Relaxed structures: TiS2

Shear strain was applied to TiS2 between [001] and [110]. The strain is the decrease of the right angle between them, in hundredths of a radian. Only the atoms relaxed in the strained cells.

TiS2 (Fd-3m), relaxed in SG4 (VASP):
{"group": "Fd-3m", "origin": 2, "cell": {"a": 9.589}, "sites": [["S", "32e", 0.0005, 0.0005, 0.7495], ["Ti", "16c", 0, 0, 0]]}

TiS2 (Fd-3m), relaxed in AM05 (VASP):
{"group": "Fd-3m", "origin": 2, "cell": {"a": 9.659}, "sites": [["S", "32e", 0.0008, 0.0008, 0.7492], ["Ti", "16d", 0, 0, 0.5]]}

TiS2 (Fd-3m), +1.12% shear strain between [001] and [110], relaxed in r2SCAN (VASP):
{"group": "C2/m", "cell": {"a": 11.95, "b": 6.936, "c": 6.936, "beta": 124.84}, "sites": [["S", "4i", 0.2471, 0, 0.7415], ["S", "4i", 0.2478, 0, 0.2524], ["S", "8j", 0.0026, 0.2449, 0.2527], ["Ti", "2a", 0, 0, 0], ["Ti", "2c", 0, 0, 0.5], ["Ti", "4f", 0.25, 0.25, 0.5]]}

TiS2 (Fd-3m), +1.12% shear strain between [001] and [110], relaxed in PBEsol (GPAW):
{"group": "C2/m", "cell": {"a": 11.714, "b": 6.799, "c": 6.799, "beta": 124.84}, "sites": [["S", "4i", 0.2493, 0.5, 0.7505], ["S", "4i", 0.25, 0.5, 0.2498], ["S", "8j", 0.0003, 0.2507, 0.7502], ["Ti", "2a", 0, 0, 0], ["Ti", "2c", 0, 0, 0.5], ["Ti", "4f", 0.25, 0.25, 0.5]]}

TiS2 (Fd-3m), +2.25% shear strain between [001] and [110], relaxed in r2SCAN (VASP):
{"group": "C2/m", "cell": {"a": 11.887, "b": 6.936, "c": 6.937, "beta": 124.4}, "sites": [["S", "4i", 0.2468, 0, 0.7407], ["S", "4i", 0.2481, 0, 0.2522], ["S", "8j", 0.0026, 0.2449, 0.2529], ["Ti", "2a", 0, 0, 0], ["Ti", "2c", 0, 0, 0.5], ["Ti", "4f", 0.25, 0.25, 0.5]]}

TiS2 (Fd-3m), +2.25% shear strain between [001] and [110], relaxed in PBEsol (GPAW):
{"group": "C2/m", "cell": {"a": 11.651, "b": 6.799, "c": 6.799, "beta": 124.4}, "sites": [["S", "4i", 0.249, 0.5, 0.7507], ["S", "4i", 0.2497, 0, 0.7493], ["S", "8j", 0.0003, 0.2507, 0.75], ["Ti", "2a", 0, 0, 0], ["Ti", "2c", 0, 0, 0.5], ["Ti", "4f", 0.25, 0.25, 0.5]]}

TiS2 (Fd-3m), +3.38% shear strain between [001] and [110], relaxed in r2SCAN (VASP):
{"group": "C2/m", "cell": {"a": 11.823, "b": 6.936, "c": 6.937, "beta": 123.97}, "sites": [["S", "4i", 0.2465, 0, 0.7399], ["S", "4i", 0.2485, 0, 0.2521], ["S", "8j", 0.0026, 0.2449, 0.2531], ["Ti", "2a", 0, 0, 0], ["Ti", "2c", 0, 0, 0.5], ["Ti", "4f", 0.25, 0.25, 0.5]]}

TiS2 (Fd-3m), +3.38% shear strain between [001] and [110], relaxed in PBEsol (GPAW):
{"group": "C2/m", "cell": {"a": 11.589, "b": 6.799, "c": 6.8, "beta": 123.97}, "sites": [["S", "4i", 0.2486, 0.5, 0.7509], ["S", "4i", 0.2494, 0, 0.7485], ["S", "8j", 0.0003, 0.2507, 0.7498], ["Ti", "2a", 0, 0, 0], ["Ti", "2c", 0, 0, 0.5], ["Ti", "4f", 0.25, 0.25, 0.5]]}

TiS2 (Fd-3m), +3.38% shear strain between [001] and [110], relaxed in SG4 (VASP):
{"group": "C2/m", "cell": {"a": 11.555, "b": 6.779, "c": 6.78, "beta": 123.97}, "sites": [["S", "4i", 0.2484, 0, 0.251], ["S", "4i", 0.2496, 0.5, 0.2491], ["S", "8j", 0.0005, 0.2489, 0.25], ["Ti", "2b", 0, 0.5, 0], ["Ti", "2d", 0, 0.5, 0.5], ["Ti", "4e", 0.25, 0.25, 0]]}

TiS2 (Fd-3m), +3.38% shear strain between [001] and [110], relaxed in AM05 (VASP):
{"group": "C2/m", "cell": {"a": 11.64, "b": 6.829, "c": 6.83, "beta": 123.97}, "sites": [["S", "4i", 0.2482, 0, 0.7451], ["S", "4i", 0.2497, 0.5, 0.7497], ["S", "8j", 0.0008, 0.2484, 0.2513], ["Ti", "2a", 0, 0, 0], ["Ti", "2c", 0, 0, 0.5], ["Ti", "4f", 0.25, 0.25, 0.5]]}

TiS2 (Fd-3m), +3.38% shear strain between [001] and [110], relaxed in rSCAN (VASP):
{"group": "C2/m", "cell": {"a": 11.8, "b": 6.923, "c": 6.924, "beta": 123.97}, "sites": [["S", "4i", 0.2466, 0, 0.7402], ["S", "4i", 0.2486, 0, 0.252], ["S", "8j", 0.0025, 0.2451, 0.253], ["Ti", "2a", 0, 0, 0], ["Ti", "2c", 0, 0, 0.5], ["Ti", "4f", 0.25, 0.25, 0.5]]}
